Computed properties of Hf2AsO2Cl (P21)

The starting structure is that of ZrOS (P2_13), with Zr replaced by Hf and S replaced by equal parts of As and Cl in one ordered arrangement.

We optimised the atoms and lattice with plane-wave PBE in VASP, keeping the symmetry. We then ran the hybrid PBEsol0 (VASP) on the result. For comparison we relaxed it with the machine-learned potential MACE-MPA-0+D3(BJ).

Computing times, on virtual CPUs of a shared server
Method | k-points | One run
PBE (VASP) | 5×5×5 | 2.5 min on 4 CPUs
PBEsol0 (VASP) | 3×3×3 | 7.3 min on 16 CPUs
MACE-MPA-0+D3(BJ) | n/a | under 1 s on 1 CPU
One run is the wall time to compute the 12-atom cell from scratch, at fixed geometry with those k-points, plus any analysis of its bands, orbitals and charges, which differs between methods.

The PBEsol0 k-mesh misses a band edge, which was reached by a step of 0.15 eV along the PBE bands. In PBE, the conduction edge lies off the points of symmetry and was only roughly located, which at times puts the electron mass 10% or more off.

Property | Method and value
Band gap (eV) | PBE gives 1.12, PBEsol0 gives 2.53
Formation energy (eV/atom) | PBE gives −2.245, MACE-MPA-0+D3(BJ) gives −2.361
Volume per atom (Å³) | PBE gives 16.20, MACE-MPA-0+D3(BJ) gives 15.66
Bulk modulus (GPa) | MACE-MPA-0+D3(BJ) gives 124
Harmonic-mean electron mass (m_e) | PBE gives 0.942
Harmonic-mean hole mass (m_e) | PBE gives 0.64

In PBE the gap is indirect; the conduction edge is mainly Hf d. mBJ in the program VASP has no result, as it failed a test of convergence.

At 0 K, MACE-MPA-0+D3(BJ) finds no imaginary vibration at the zone centre.

The crystal is monoclinic, P21 (No. 4), with a = 5.660 Å, b = 5.748 Å, c = 5.983 Å, β = 93.0°. Its sites are O 2a (0.158, 0.846, 0.088), 2a (0.369, 0.162, 0.634); Cl 2a (0.329, 0.329, 0.107); As 2a (0.847, 0.151, 0.399); Hf 2a (0.082, 0.080, 0.813), 2a (0.389, 0.933, 0.356).